Relaxed structures: Li2ZnTiH8

Hydrostatic pressure was applied to Li2ZnTiH8. The atoms and the lattice relaxed at each pressure.

Li2ZnTiH8 (P-1), at 5 GPa, relaxed in PBEsol (VASP):
{"group": "P-1", "cell": {"a": 4.985, "b": 5.417, "c": 6.495, "alpha": 75.74, "beta": 76.31, "gamma": 87.88}, "sites": [["H", "2i", 0.1071, 0.4973, 0.2925], ["H", "2i", 0.1122, 0.9186, 0.6035], ["H", "2i", 0.1802, 0.1837, 0.8012], ["H", "2i", 0.2046, 0.6691, 0.9163], ["H", "2i", 0.2465, 0.5433, 0.5303], ["H", "2i", 0.2465, 0.8838, 0.2197], ["H", "2i", 0.3938, 0.214, 0.4632], ["H", "2i", 0.4159, 0.3036, 0.0451], ["Li", "2i", 0.4539, 0.9483, 0.7447], ["Li", "2i", 0.4914, 0.4606, 0.7512], ["Ti", "2i", 0.0374, 0.2575, 0.5602], ["Zn", "2i", 0.0961, 0.2237, 0.092]]}

Li2ZnTiH8 (P-1), at 10 GPa, relaxed in PBEsol (VASP):
{"group": "P-1", "cell": {"a": 4.885, "b": 5.327, "c": 6.277, "alpha": 75.51, "beta": 76.42, "gamma": 87.81}, "sites": [["H", "2i", 0.108, 0.4995, 0.2862], ["H", "2i", 0.1313, 0.918, 0.5963], ["H", "2i", 0.1889, 0.1811, 0.806], ["H", "2i", 0.2108, 0.6623, 0.918], ["H", "2i", 0.246, 0.8877, 0.2092], ["H", "2i", 0.2487, 0.5454, 0.5313], ["H", "2i", 0.4022, 0.2171, 0.4687], ["H", "2i", 0.4204, 0.3098, 0.0497], ["Li", "2i", 0.4598, 0.9475, 0.7436], ["Li", "2i", 0.4917, 0.4606, 0.7508], ["Ti", "2i", 0.0396, 0.2555, 0.5615], ["Zn", "2i", 0.0952, 0.2256, 0.0898]]}

Li2ZnTiH8 (P-1), at 15 GPa, relaxed in PBEsol (VASP):
{"group": "P-1", "cell": {"a": 4.81, "b": 5.243, "c": 6.12, "alpha": 75.4, "beta": 76.35, "gamma": 87.88}, "sites": [["H", "2i", 0.1106, 0.5003, 0.2822], ["H", "2i", 0.1474, 0.917, 0.5886], ["H", "2i", 0.1929, 0.1768, 0.8105], ["H", "2i", 0.2178, 0.6567, 0.9196], ["H", "2i", 0.2488, 0.5469, 0.5331], ["H", "2i", 0.249, 0.8873, 0.2007], ["H", "2i", 0.4087, 0.2208, 0.474], ["H", "2i", 0.426, 0.3125, 0.0516], ["Li", "2i", 0.4663, 0.9484, 0.7409], ["Li", "2i", 0.4928, 0.457, 0.7485], ["Ti", "2i", 0.0405, 0.2531, 0.5633], ["Zn", "2i", 0.0941, 0.2314, 0.0894]]}
